Relaxed structures: Sr2TiNbO6

In Sr2TiNbO6, a fraction x of the Nb atoms was replaced by Ta. Every composition used one cell of 20 atoms with 2 of these sites, and the atoms and the lattice relaxed.

Sr2TiTaO6 (P4/mmm), relaxed in PBEsol (VASP):
{"group": "P4/mmm", "cell": {"a": 3.967, "c": 7.937}, "sites": [["O", "2e", 0, 0.5, 0.5], ["O", "2f", 0, 0.5, 0], ["O", "2h", 0.5, 0.5, 0.2498], ["Sr", "2g", 0, 0, 0.23], ["Ta", "1d", 0.5, 0.5, 0.5], ["Ti", "1c", 0.5, 0.5, 0]]}
